Relaxed structures: Ca3SiO5

A uniaxial stress strained Ca3SiO5 along [0001]. Positive strain is tensile. The atoms and the rest of the lattice relaxed, so that the only stress is the imposed one.

Ca3SiO5 (R3m), relaxed in r2SCAN:
{"group": "R3m", "cell": {"a": 7.119, "c": 25.142}, "sites": [["Ca", "9b", 0.0007, 0.5004, 0.4439], ["Ca", "9b", 0.0325, 0.5162, 0.6669], ["Ca", "9b", 0.1829, 0.3657, 0.555], ["O", "3a", 0, 0, 0.0593], ["O", "3a", 0, 0, 0.1598], ["O", "3a", 0, 0, 0.3724], ["O", "3a", 0, 0, 0.5931], ["O", "3a", 0, 0, 0.8296], ["O", "3a", 0, 0, 0.9453], ["O", "9b", 0.0834, 0.5417, 0.1268], ["O", "9b", 0.0855, 0.5428, 0.3485], ["O", "9b", 0.208, 0.4159, 0.9112], ["Si", "3a", 0, 0, 0.2242], ["Si", "3a", 0, 0, 0.4381], ["Si", "3a", 0, 0, 0.659]]}

Ca3SiO5 (R3m), -0.5% uniaxial strain along [0001], relaxed in r2SCAN:
{"group": "R3m", "cell": {"a": 7.126, "c": 25.016}, "sites": [["Ca", "9b", 0.0323, 0.5162, 0.7782], ["Ca", "9b", 0.1671, 0.3342, 0.8893], ["Ca", "9b", 0.1829, 0.3659, 0.6662], ["O", "3a", 0, 0, 0.0548], ["O", "3a", 0, 0, 0.1706], ["O", "3a", 0, 0, 0.4073], ["O", "3a", 0, 0, 0.6279], ["O", "3a", 0, 0, 0.8404], ["O", "3a", 0, 0, 0.9408], ["O", "9b", 0.0826, 0.5413, 0.4221], ["O", "9b", 0.2084, 0.4169, 0.2064], ["O", "9b", 0.2095, 0.419, 0.985], ["Si", "3a", 0, 0, 0.3411], ["Si", "3a", 0, 0, 0.5618], ["Si", "3a", 0, 0, 0.7757]]}

Ca3SiO5 (R3m), -0.5% uniaxial strain along [0001], relaxed in PBEsol:
{"group": "R3m", "cell": {"a": 7.099, "c": 24.932}, "sites": [["Ca", "9b", 0.0009, 0.5005, 0.4439], ["Ca", "9b", 0.033, 0.5165, 0.6671], ["Ca", "9b", 0.1831, 0.3661, 0.555], ["O", "3a", 0, 0, 0.059], ["O", "3a", 0, 0, 0.159], ["O", "3a", 0, 0, 0.3716], ["O", "3a", 0, 0, 0.5923], ["O", "3a", 0, 0, 0.8296], ["O", "3a", 0, 0, 0.9452], ["O", "9b", 0.0814, 0.5407, 0.1271], ["O", "9b", 0.0837, 0.5419, 0.3489], ["O", "9b", 0.2069, 0.4138, 0.9113], ["Si", "3a", 0, 0, 0.2242], ["Si", "3a", 0, 0, 0.4382], ["Si", "3a", 0, 0, 0.659]]}

Ca3SiO5 (R3m), +0.5% uniaxial strain along [0001], relaxed in r2SCAN:
{"group": "R3m", "cell": {"a": 7.111, "c": 25.267}, "sites": [["Ca", "9b", 0.0005, 0.5003, 0.4438], ["Ca", "9b", 0.0324, 0.5162, 0.6668], ["Ca", "9b", 0.1829, 0.3658, 0.5549], ["O", "3a", 0, 0, 0.0594], ["O", "3a", 0, 0, 0.1599], ["O", "3a", 0, 0, 0.3726], ["O", "3a", 0, 0, 0.5934], ["O", "3a", 0, 0, 0.8299], ["O", "3a", 0, 0, 0.9454], ["O", "9b", 0.0832, 0.5416, 0.1268], ["O", "9b", 0.0854, 0.5427, 0.3486], ["O", "9b", 0.2079, 0.4159, 0.9112], ["Si", "3a", 0, 0, 0.2241], ["Si", "3a", 0, 0, 0.4381], ["Si", "3a", 0, 0, 0.6591]]}

Ca3SiO5 (R3m), +0.5% uniaxial strain along [0001], relaxed in PBEsol:
{"group": "R3m", "cell": {"a": 7.084, "c": 25.182}, "sites": [["Ca", "9b", 0.0005, 0.5003, 0.4437], ["Ca", "9b", 0.0328, 0.5164, 0.6668], ["Ca", "9b", 0.1831, 0.3662, 0.5548], ["O", "3a", 0, 0, 0.0592], ["O", "3a", 0, 0, 0.1593], ["O", "3a", 0, 0, 0.3721], ["O", "3a", 0, 0, 0.5931], ["O", "3a", 0, 0, 0.8301], ["O", "3a", 0, 0, 0.9453], ["O", "9b", 0.0811, 0.5405, 0.127], ["O", "9b", 0.0835, 0.5417, 0.349], ["O", "9b", 0.2069, 0.4137, 0.9112], ["Si", "3a", 0, 0, 0.224], ["Si", "3a", 0, 0, 0.438], ["Si", "3a", 0, 0, 0.6592]]}

Ca3SiO5 (R3m), +1% uniaxial strain along [0001], relaxed in r2SCAN:
{"group": "R3m", "cell": {"a": 7.104, "c": 25.393}, "sites": [["Ca", "9b", 0.0325, 0.5163, 0.7785], ["Ca", "9b", 0.1668, 0.3336, 0.8897], ["Ca", "9b", 0.1828, 0.3656, 0.6667], ["O", "3a", 0, 0, 0.0546], ["O", "3a", 0, 0, 0.1698], ["O", "3a", 0, 0, 0.4062], ["O", "3a", 0, 0, 0.6272], ["O", "3a", 0, 0, 0.8399], ["O", "3a", 0, 0, 0.9405], ["O", "9b", 0.0825, 0.5412, 0.4222], ["O", "9b", 0.2082, 0.4164, 0.2067], ["O", "9b", 0.2093, 0.4186, 0.9847], ["Si", "3a", 0, 0, 0.3408], ["Si", "3a", 0, 0, 0.562], ["Si", "3a", 0, 0, 0.776]]}

Ca3SiO5 (R3m), +1% uniaxial strain along [0001], relaxed in PBEsol:
{"group": "R3m", "cell": {"a": 7.076, "c": 25.308}, "sites": [["Ca", "9b", 0.033, 0.5165, 0.7787], ["Ca", "9b", 0.1668, 0.3336, 0.8898], ["Ca", "9b", 0.183, 0.366, 0.6667], ["O", "3a", 0, 0, 0.0546], ["O", "3a", 0, 0, 0.1697], ["O", "3a", 0, 0, 0.4065], ["O", "3a", 0, 0, 0.6277], ["O", "3a", 0, 0, 0.8405], ["O", "3a", 0, 0, 0.9407], ["O", "9b", 0.0803, 0.5402, 0.4221], ["O", "9b", 0.2071, 0.4142, 0.2065], ["O", "9b", 0.2083, 0.4167, 0.9842], ["Si", "3a", 0, 0, 0.3407], ["Si", "3a", 0, 0, 0.5621], ["Si", "3a", 0, 0, 0.7761]]}

Ca3SiO5 (R3m), +1% uniaxial strain along [0001], other dimensions held, relaxed in r2SCAN:
{"group": "R3m", "cell": {"a": 7.119, "c": 25.393}, "sites": [["Ca", "9b", 0.0004, 0.5002, 0.4437], ["Ca", "9b", 0.0325, 0.5162, 0.6667], ["Ca", "9b", 0.183, 0.366, 0.5549], ["O", "3a", 0, 0, 0.0595], ["O", "3a", 0, 0, 0.1601], ["O", "3a", 0, 0, 0.3728], ["O", "3a", 0, 0, 0.5938], ["O", "3a", 0, 0, 0.8301], ["O", "3a", 0, 0, 0.9454], ["O", "9b", 0.0833, 0.5417, 0.1267], ["O", "9b", 0.0855, 0.5427, 0.3485], ["O", "9b", 0.208, 0.416, 0.9111], ["Si", "3a", 0, 0, 0.224], ["Si", "3a", 0, 0, 0.438], ["Si", "3a", 0, 0, 0.6591]]}

Ca3SiO5 (R3m), +1% uniaxial strain along [0001], other dimensions held, relaxed in PBEsol:
{"group": "R3m", "cell": {"a": 7.091, "c": 25.308}, "sites": [["Ca", "9b", 0.0331, 0.5166, 0.7786], ["Ca", "9b", 0.1668, 0.3337, 0.8897], ["Ca", "9b", 0.1831, 0.3662, 0.6667], ["O", "3a", 0, 0, 0.0546], ["O", "3a", 0, 0, 0.1697], ["O", "3a", 0, 0, 0.4066], ["O", "3a", 0, 0, 0.6277], ["O", "3a", 0, 0, 0.8405], ["O", "3a", 0, 0, 0.9407], ["O", "9b", 0.0806, 0.5403, 0.4221], ["O", "9b", 0.2073, 0.4145, 0.2065], ["O", "9b", 0.2084, 0.4169, 0.9843], ["Si", "3a", 0, 0, 0.3407], ["Si", "3a", 0, 0, 0.562], ["Si", "3a", 0, 0, 0.7761]]}
